In2CeAs2 (P-3m1)

In2CeAs2 was derived from Li2CeAs2 (P-3m1) by replacing Li by In.

Method
Structure relaxed by PBE in the program VASP. Also run on that structure: r2SCAN (VASP) and PBEsol (GPAW). Relaxed separately: the machine-learned potential PET-OMat-S.

Computing times, on virtual CPUs of a shared server
Method | k-points | One run
PBE (VASP) | 9×9×5 | not given
PBEsol (GPAW) | 9×9×5 | 4.8 min on 2 CPUs
r2SCAN (VASP) | 9×9×5 | not given
PET-OMat-S | n/a | under 1 s on 1 CPU
One run is the wall time to compute the 5-atom cell from scratch, at fixed geometry with those k-points, plus any analysis of its bands, orbitals and charges, which differs between methods.

A machine-learned potential finds that this structure, once disturbed, distorts and gains at least 72 meV per atom. The density of states is a broadened average over interpolated bands, and can be 20% or more from the value at the Fermi level itself. The spins were started parallel, and another order may lie lower.

Structure
data_In2CeAs2
_symmetry_space_group_name_H-M 'P-3m1'
_symmetry_Int_Tables_number 164
_cell_length_a 4.893
_cell_length_b 4.893
_cell_length_c 6.483
_cell_angle_alpha 90
_cell_angle_beta 90
_cell_angle_gamma 120
loop_
_atom_site_label
_atom_site_fract_x
_atom_site_fract_y
_atom_site_fract_z
In1 0.6667 0.3333 0.3275
As1 0.3333 0.6667 0.2437
Ce1 0 0 0

Properties
Property | Method and value
Formation energy (eV/atom) | PBE gives −0.380, PET-OMat-S gives −0.404
Spin moment per atom (μB) | PBE gives 0.24, r2SCAN gives 0.27, PBEsol gives 0.23
Volume per atom (Å³) | PBE gives 26.88, PET-OMat-S gives 26.78
Density of states at E_F (states/eV per atom) | PBE gives 1.70, r2SCAN gives 1.51, PBEsol gives 2.05

It has no band gap in PBE, and the states at the Fermi level are mainly Ce f. In GPAW, PBE gives a density of states at E_F of 2.09 states/eV per atom. With 12×12×7 k-points in place of 9×9×5, PBE gives a density of states at E_F of 2.08 states/eV per atom. All-electron PW91 in the program FLEUR disagrees on the spin moment per atom, giving 0.00 μB.

Stability
At 0 K, PET-OMat-S finds almost no stiffness against one strain.